Relaxed structures: Hf2TiMo9

In Hf2TiMo9, every Hf atom was replaced by Zr, Nb or Ta. Each began in the structure of Hf2TiMo9, and the atoms and the lattice relaxed within its symmetry.

Hf2TiMo9 (Immm), relaxed in HSEsol:
{"group": "Immm", "cell": {"a": 4.44, "b": 9.017, "c": 9.517}, "sites": [["Hf", "4i", 0, 0, 0.1688], ["Mo", "2b", 0, 0.5, 0.5], ["Mo", "4g", 0, 0.2628, 0], ["Mo", "4j", 0, 0.5, 0.1621], ["Mo", "8l", 0, 0.2586, 0.3347], ["Ti", "2c", 0, 0, 0.5]]}

Zr2TiMo9 (Immm), relaxed in PBEsol:
{"group": "Immm", "cell": {"a": 4.492, "b": 9.018, "c": 9.537}, "sites": [["Mo", "2b", 0, 0.5, 0.5], ["Mo", "4g", 0, 0.2616, 0], ["Mo", "4j", 0, 0.5, 0.1627], ["Mo", "8l", 0, 0.2562, 0.335], ["Ti", "2c", 0, 0, 0.5], ["Zr", "4i", 0, 0, 0.1688]]}

Zr2TiMo9 (Immm), relaxed in HSE06:
{"group": "Immm", "cell": {"a": 4.476, "b": 9.107, "c": 9.584}, "sites": [["Mo", "2b", 0, 0.5, 0.5], ["Mo", "4g", 0, 0.2636, 0], ["Mo", "4j", 0, 0.5, 0.1621], ["Mo", "8l", 0, 0.2581, 0.3348], ["Ti", "2c", 0, 0, 0.5], ["Zr", "4i", 0, 0, 0.1689]]}

Zr2TiMo9 (Immm), relaxed in HSEsol:
{"group": "Immm", "cell": {"a": 4.451, "b": 9.038, "c": 9.516}, "sites": [["Mo", "2b", 0, 0.5, 0.5], ["Mo", "4g", 0, 0.2632, 0], ["Mo", "4j", 0, 0.5, 0.1622], ["Mo", "8l", 0, 0.2578, 0.3349], ["Ti", "2c", 0, 0, 0.5], ["Zr", "4i", 0, 0, 0.1689]]}

TiNb2Mo9 (Immm), relaxed in PBEsol:
{"group": "Immm", "cell": {"a": 4.448, "b": 8.921, "c": 9.447}, "sites": [["Mo", "2b", 0, 0.5, 0.5], ["Mo", "4g", 0, 0.2548, 0], ["Mo", "4j", 0, 0.5, 0.1657], ["Mo", "8l", 0, 0.2529, 0.3336], ["Nb", "4i", 0, 0, 0.1681], ["Ti", "2c", 0, 0, 0.5]]}

TiNb2Mo9 (Immm), relaxed in HSE06:
{"group": "Immm", "cell": {"a": 4.45, "b": 8.962, "c": 9.468}, "sites": [["Mo", "2b", 0, 0.5, 0.5], ["Mo", "4g", 0, 0.2559, 0], ["Mo", "4j", 0, 0.5, 0.166], ["Mo", "8l", 0, 0.2541, 0.3335], ["Nb", "4i", 0, 0, 0.1684], ["Ti", "2c", 0, 0, 0.5]]}

TiNb2Mo9 (Immm), relaxed in HSEsol:
{"group": "Immm", "cell": {"a": 4.423, "b": 8.903, "c": 9.408}, "sites": [["Mo", "2b", 0, 0.5, 0.5], ["Mo", "4g", 0, 0.2557, 0], ["Mo", "4j", 0, 0.5, 0.1659], ["Mo", "8l", 0, 0.2538, 0.3336], ["Nb", "4i", 0, 0, 0.1683], ["Ti", "2c", 0, 0, 0.5]]}

Ta2TiMo9 (Immm), relaxed in r2SCAN:
{"group": "Immm", "cell": {"a": 4.475, "b": 8.989, "c": 9.518}, "sites": [["Mo", "2d", 0, 0.5, 0], ["Mo", "4h", 0, 0.2554, 0.5], ["Mo", "4j", 0, 0.5, 0.3344], ["Mo", "8l", 0, 0.2542, 0.1664], ["Ta", "4i", 0, 0, 0.332], ["Ti", "2a", 0, 0, 0]]}

Ta2TiMo9 (Immm), relaxed in PBEsol:
{"group": "Immm", "cell": {"a": 4.448, "b": 8.921, "c": 9.452}, "sites": [["Mo", "2b", 0, 0.5, 0.5], ["Mo", "4g", 0, 0.255, 0], ["Mo", "4j", 0, 0.5, 0.1654], ["Mo", "8l", 0, 0.2536, 0.3337], ["Ta", "4i", 0, 0, 0.168], ["Ti", "2c", 0, 0, 0.5]]}

Ta2TiMo9 (Immm), relaxed in HSE06:
{"group": "Immm", "cell": {"a": 4.451, "b": 8.971, "c": 9.478}, "sites": [["Mo", "2b", 0, 0.5, 0.5], ["Mo", "4g", 0, 0.2563, 0], ["Mo", "4j", 0, 0.5, 0.1655], ["Mo", "8l", 0, 0.255, 0.3336], ["Ta", "4i", 0, 0, 0.1682], ["Ti", "2c", 0, 0, 0.5]]}

Ta2TiMo9 (Immm), relaxed in HSEsol:
{"group": "Immm", "cell": {"a": 4.424, "b": 8.911, "c": 9.418}, "sites": [["Mo", "2d", 0, 0.5, 0], ["Mo", "4h", 0, 0.2561, 0.5], ["Mo", "4j", 0, 0.5, 0.3346], ["Mo", "8l", 0, 0.2547, 0.1664], ["Ta", "4i", 0, 0, 0.3318], ["Ti", "2a", 0, 0, 0]]}

Ta2TiMo9 (Immm), held on the lattice of Hf2TiMo9, relaxed in r2SCAN:
{"group": "Immm", "cell": {"a": 4.502, "b": 9.076, "c": 9.616}, "sites": [["Mo", "2d", 0, 0.5, 0], ["Mo", "4h", 0, 0.2555, 0.5], ["Mo", "4j", 0, 0.5, 0.3341], ["Mo", "8l", 0, 0.2546, 0.1666], ["Ta", "4i", 0, 0, 0.332], ["Ti", "2a", 0, 0, 0]]}

Ta2TiMo9 (Immm), held on the lattice of Hf2TiMo9, relaxed in PBEsol:
{"group": "Immm", "cell": {"a": 4.479, "b": 8.995, "c": 9.535}, "sites": [["Mo", "2d", 0, 0.5, 0], ["Mo", "4h", 0, 0.2551, 0.5], ["Mo", "4j", 0, 0.5, 0.3344], ["Mo", "8l", 0, 0.2539, 0.1664], ["Ta", "4i", 0, 0, 0.332], ["Ti", "2a", 0, 0, 0]]}

Ta2TiMo9 (Immm), held on the lattice of Hf2TiMo9, relaxed in HSE06:
{"group": "Immm", "cell": {"a": 4.464, "b": 9.09, "c": 9.586}, "sites": [["Mo", "2b", 0, 0.5, 0.5], ["Mo", "4g", 0, 0.2565, 0], ["Mo", "4j", 0, 0.5, 0.1656], ["Mo", "8l", 0, 0.2554, 0.3334], ["Ta", "4i", 0, 0, 0.1682], ["Ti", "2c", 0, 0, 0.5]]}

Ta2TiMo9 (Immm), held on the lattice of Hf2TiMo9, relaxed in HSEsol:
{"group": "Immm", "cell": {"a": 4.44, "b": 9.017, "c": 9.517}, "sites": [["Mo", "2d", 0, 0.5, 0], ["Mo", "4h", 0, 0.2563, 0.5], ["Mo", "4j", 0, 0.5, 0.3345], ["Mo", "8l", 0, 0.2551, 0.1665], ["Ta", "4i", 0, 0, 0.3318], ["Ti", "2a", 0, 0, 0]]}
